Relaxed structures: Co2NiRuSi8

One point defect at a time was put into Co2NiRuSi8: Si vacancy; Co-on-Si antisite; Ru interstitial. The perfect cell has 24 atoms. Its lattice was held, and the atoms relaxed.

Co2NiRuSi8 (Fmmm), relaxed in PBEsol (VASP):
{"group": "Fmmm", "cell": {"a": 7.576, "b": 7.576, "c": 11.012}, "sites": [["Co", "8f", 0.25, 0.25, 0.25], ["Ni", "4a", 0, 0, 0], ["Ru", "4b", 0, 0, 0.5], ["Si", "16m", 0, 0.2444, 0.1306], ["Si", "16n", 0.2442, 0, 0.1307]]}

A neutral Si vacancy in Co2NiRuSi8 (Fmmm), 24-atom cell, relaxed in PBEsol (VASP):
23
Lattice="0 3.7881 -5.5062 0 -3.7881 -5.5062 -7.5762 0 0" pbc="T T T"
Co -7.524 0.01 -10.978
Co -3.84 0.01 -10.978
Si -1.894 0.063 -9.653
Ru -5.682 1.745 -8.379
Ru -1.894 -1.885 -8.217
Si -7.504 -1.908 -6.819
Si -3.86 -1.908 -6.819
Si -5.682 -0.065 -6.8
Si -1.894 0.075 -6.825
Si -7.569 1.906 -6.813
Si -3.796 1.906 -6.813
Co -3.774 -0.004 -5.52
Co -0.014 -0.004 -5.52
Si -3.71 -1.866 -4.197
Si -0.078 -1.866 -4.197
Si -5.682 0.03 -4.187
Si -1.894 -0.008 -4.203
Si -7.535 1.88 -4.206
Si -3.829 1.88 -4.206
Ni -5.682 1.933 -2.809
Ni -1.894 -1.812 -2.691
Si -5.682 -0.062 -1.413
Si -1.894 -0.011 -1.218

A neutral Co-on-Si antisite in Co2NiRuSi8 (Fmmm), 24-atom cell, spin-polarized, relaxed in PBEsol (VASP):
24
Lattice="0 3.7881 -5.5062 0 -3.7881 -5.5062 -7.5762 0 0" pbc="T T T"
Co -5.682 -0.098 -9.69
Si -1.894 0.08 -9.725
Ru -1.894 -1.839 -8.301
Ru -5.682 1.794 -8.311
Ni -5.682 -1.933 -8.184
Si -7.57 -1.895 -6.817
Si -3.794 -1.895 -6.817
Si -5.682 -0.07 -6.806
Si -1.894 0.062 -6.809
Si -3.754 1.907 -6.825
Si -0.034 1.907 -6.825
Co -3.779 -3.777 -5.516
Co -0.009 -3.777 -5.516
Co -7.573 0.01 -5.5
Co -3.792 0.01 -5.5
Si -3.739 -1.892 -4.206
Si -0.049 -1.892 -4.206
Si -5.682 0.027 -4.15
Si -1.894 -0.024 -4.182
Si -7.462 1.927 -4.188
Si -3.902 1.927 -4.188
Ni -1.894 -1.874 -2.751
Si -5.682 -0.035 -1.313
Si -1.894 -0.014 -1.328

A neutral Ru interstitial in Co2NiRuSi8 (Fmmm), 24-atom cell, relaxed in PBEsol (VASP):
{"group": "C2/m", "cell": {"a": 7.576, "b": 11.012, "c": 7.576, "beta": 90.0}, "sites": [["Co", "4g", 0, 0.2402, 0], ["Co", "4h", 0, 0.2547, 0.5], ["Ni", "4i", 0.2472, 0, 0.2424], ["Ru", "2a", 0, 0, 0], ["Ru", "4i", 0.2454, 0.5, 0.2557], ["Si", "8j", 0.0003, 0.1336, 0.2638], ["Si", "8j", 0.0089, 0.37, 0.7518], ["Si", "8j", 0.2339, 0.3661, 0.0016], ["Si", "8j", 0.2495, 0.1296, 0.4893]]}
